Relaxed structures: Sr2RuSnO6

A uniaxial stress strained Sr2RuSnO6 along [001]. Positive strain is tensile. The atoms and the rest of the lattice relaxed, so that the only stress is the imposed one.

Sr2RuSnO6 (I4/m), -1.6% uniaxial strain along [001], spin-polarized, relaxed in PBE (VASP):
{"group": "I4/m", "cell": {"a": 5.706, "c": 8.064}, "sites": [["O", "4e", 0, 0, 0.2424], ["O", "8h", 0.1938, 0.698, 0], ["Ru", "2a", 0, 0, 0], ["Sn", "2b", 0, 0, 0.5], ["Sr", "4d", 0, 0.5, 0.25]]}

Sr2RuSnO6 (I4/m), -0.8% uniaxial strain along [001], spin-polarized, relaxed in PBE (VASP):
{"group": "I4/m", "cell": {"a": 5.691, "c": 8.13}, "sites": [["O", "4e", 0, 0, 0.2423], ["O", "8h", 0.1925, 0.697, 0], ["Ru", "2a", 0, 0, 0], ["Sn", "2b", 0, 0, 0.5], ["Sr", "4d", 0, 0.5, 0.25]]}

Sr2RuSnO6 (I4/m), +0.8% uniaxial strain along [001], spin-polarized, relaxed in PBE (VASP):
{"group": "I4/m", "cell": {"a": 5.66, "c": 8.261}, "sites": [["O", "4e", 0, 0, 0.2422], ["O", "8h", 0.1899, 0.6952, 0], ["Ru", "2a", 0, 0, 0], ["Sn", "2b", 0, 0, 0.5], ["Sr", "4d", 0, 0.5, 0.25]]}

Sr2RuSnO6 (I4/m), +1.6% uniaxial strain along [001], spin-polarized, relaxed in PBE (VASP):
{"group": "I4/m", "cell": {"a": 5.645, "c": 8.326}, "sites": [["O", "4e", 0, 0, 0.2424], ["O", "8h", 0.1887, 0.6945, 0], ["Ru", "2a", 0, 0, 0], ["Sn", "2b", 0, 0, 0.5], ["Sr", "4d", 0, 0.5, 0.25]]}

Sr2RuSnO6 (I4/m), +1.6% uniaxial strain along [001], other dimensions held, spin-polarized, relaxed in PBE (VASP):
{"group": "I4/m", "cell": {"a": 5.676, "c": 8.326}, "sites": [["O", "4e", 0, 0, 0.2416], ["O", "8h", 0.1894, 0.6948, 0], ["Ru", "2a", 0, 0, 0], ["Sn", "2b", 0, 0, 0.5], ["Sr", "4d", 0, 0.5, 0.25]]}
